Relaxed structures: K2YScTe4

One point defect at a time was put into K2YScTe4: K vacancy (site 2 of 2); Y vacancy. The perfect cell has 32 atoms. Its lattice was held, and the atoms relaxed.

K2YScTe4 (P2/m), relaxed in r2SCAN:
{"group": "P2/m", "cell": {"a": 7.626, "b": 4.401, "c": 8.537, "beta": 107.31}, "sites": [["K", "1a", 0, 0, 0], ["K", "1e", 0.5, 0.5, 0], ["Sc", "1g", 0.5, 0, 0.5], ["Te", "2m", 0.2458, 0, 0.707], ["Te", "2n", 0.276, 0.5, 0.2986], ["Y", "1f", 0, 0.5, 0.5]]}

K2YScTe4 (P2/m), relaxed in PBEsol:
{"group": "P2/m", "cell": {"a": 7.499, "b": 4.33, "c": 8.465, "beta": 107.18}, "sites": [["K", "1a", 0, 0, 0], ["K", "1e", 0.5, 0.5, 0], ["Sc", "1g", 0.5, 0, 0.5], ["Te", "2m", 0.2466, 0, 0.7076], ["Te", "2n", 0.2764, 0.5, 0.2982], ["Y", "1f", 0, 0.5, 0.5]]}

A neutral K vacancy (site 2 of 2) in K2YScTe4 (P2/m), 32-atom cell, relaxed in r2SCAN:
{"group": "C2/m", "cell": {"a": 15.252, "b": 17.606, "c": 9.607, "beta": 121.96}, "sites": [["K", "2b", 0, 0.5, 0], ["K", "4g", 0, 0.2458, 0], ["K", "8j", 0.243, 0.1224, 0], ["Sc", "8j", 0.2495, 0.3756, 0.4993], ["Te", "4i", 0.2392, 0.5, 0.6978], ["Te", "4i", 0.2397, 0, 0.7043], ["Te", "8j", 0.0176, 0.3739, 0.2915], ["Te", "8j", 0.0227, 0.123, 0.2949], ["Te", "8j", 0.2389, 0.2496, 0.702], ["Y", "2c", 0, 0, 0.5], ["Y", "2d", 0, 0.5, 0.5], ["Y", "4h", 0, 0.2473, 0.5]]}

A neutral K vacancy (site 2 of 2) in K2YScTe4 (P2/m), 32-atom cell, relaxed in PBEsol:
{"group": "C2/m", "cell": {"a": 14.998, "b": 17.321, "c": 9.508, "beta": 121.72}, "sites": [["K", "2b", 0, 0.5, 0], ["K", "4g", 0, 0.2458, 0], ["K", "8j", 0.2428, 0.1223, 0.9998], ["Sc", "8j", 0.249, 0.3755, 0.4988], ["Te", "4i", 0.2399, 0.5, 0.6984], ["Te", "4i", 0.2402, 0, 0.7046], ["Te", "8j", 0.0174, 0.3737, 0.291], ["Te", "8j", 0.0231, 0.1225, 0.2938], ["Te", "8j", 0.2392, 0.2496, 0.7023], ["Y", "2c", 0, 0, 0.5], ["Y", "2d", 0, 0.5, 0.5], ["Y", "4h", 0, 0.2467, 0.5]]}

A neutral Y vacancy in K2YScTe4 (P2/m), 32-atom cell, spin-polarized, relaxed in r2SCAN:
{"group": "C2/m", "cell": {"a": 15.252, "b": 17.606, "c": 9.607, "beta": 121.96}, "sites": [["K", "2a", 0, 0, 0], ["K", "2b", 0, 0.5, 0], ["K", "4g", 0, 0.2521, 0], ["K", "8j", 0.2446, 0.3768, 0.9899], ["Sc", "8j", 0.2483, 0.3739, 0.4932], ["Te", "4i", 0.234, 0.5, 0.6806], ["Te", "4i", 0.2373, 0, 0.7071], ["Te", "8j", 0.0192, 0.1252, 0.2923], ["Te", "8j", 0.0262, 0.3767, 0.3038], ["Te", "8j", 0.2388, 0.2508, 0.7043], ["Y", "2c", 0, 0, 0.5], ["Y", "4h", 0, 0.2527, 0.5]]}

A neutral Y vacancy in K2YScTe4 (P2/m), 32-atom cell, spin-polarized, relaxed in PBEsol (doubtful):
{"group": "C2/m", "cell": {"a": 14.998, "b": 17.321, "c": 9.508, "beta": 121.72}, "sites": [["K", "2a", 0, 0, 0], ["K", "2b", 0, 0.5, 0], ["K", "4g", 0, 0.2524, 0], ["K", "8j", 0.2448, 0.3767, 0.9893], ["Sc", "8j", 0.2487, 0.3757, 0.4991], ["Te", "4i", 0.2375, 0, 0.705], ["Te", "4i", 0.2395, 0.5, 0.6909], ["Te", "8j", 0.0183, 0.1253, 0.2918], ["Te", "8j", 0.0255, 0.3768, 0.3032], ["Te", "8j", 0.2397, 0.2492, 0.7033], ["Y", "2c", 0, 0, 0.5], ["Y", "4h", 0, 0.2534, 0.5]]}
